Crystal record: Mn2NiCu (R3m)

This crystal was built from Co2NiCu (R3m; itself made from Cu by substitution) by replacing Co by Mn.

Method
PBEsol: plane-wave DFT (VASP), gave the structure
PET-OMat-S: machine-learned potential, relaxed for itself

Computing times, on virtual CPUs of a shared Intel Xeon server
Method | k-points | One run
PBEsol (VASP) | 16×16×16 | 1.7 min on 2 CPUs
SCAN (VASP) | 16×16×16 | 17 min on 2 CPUs
PET-OMat-S | n/a | under 1 s on 1 CPU
One run is the wall time to compute the 4-atom cell from scratch, at fixed geometry with those k-points, plus any analysis of its bands, orbitals and charges, which differs between methods.

The properties listed below are for a state with no moment on Mn or Ni. The formation energy's elemental references include antiferromagnetic fcc Mn. The Fermi velocity is from interpolated bands, which at times puts it 10 to 20% too low. The density of states is a broadened average over interpolated bands, and can be 20% or more from the value at the Fermi level itself.

Structure
{"space_group": "R3m (No. 160, hexagonal axes)", "abc_angstrom": [2.455, 2.455, 24.346], "angles": [90, 90, 120], "sites": [["Mn", "3a", 0, 0, 0.2457], ["Mn", "3a", 0, 0, 0.5019], ["Ni", "3a", 0, 0, 0.752], ["Cu", "3a", 0, 0, 0.0004]]}

Properties
Property | Method and value
Formation energy (eV/atom) | PBEsol gives 0.050, PET-OMat-S gives 0.046
Volume per atom (Å³) | PBEsol gives 10.59, PET-OMat-S gives 11.02
Bulk modulus (GPa) | PET-OMat-S gives 167
Density of states at E_F (states/eV per atom) | PBEsol gives 1.23
Mean Fermi velocity (10⁵ m/s) | PBEsol gives 2.4

It has no band gap in PBEsol, and the states at the Fermi level are mainly Mn d and Ni d.

Stability
At 0 K, PET-OMat-S finds no imaginary vibration in a supercell of 64 atoms. In PBEsol it is unstable against its elements.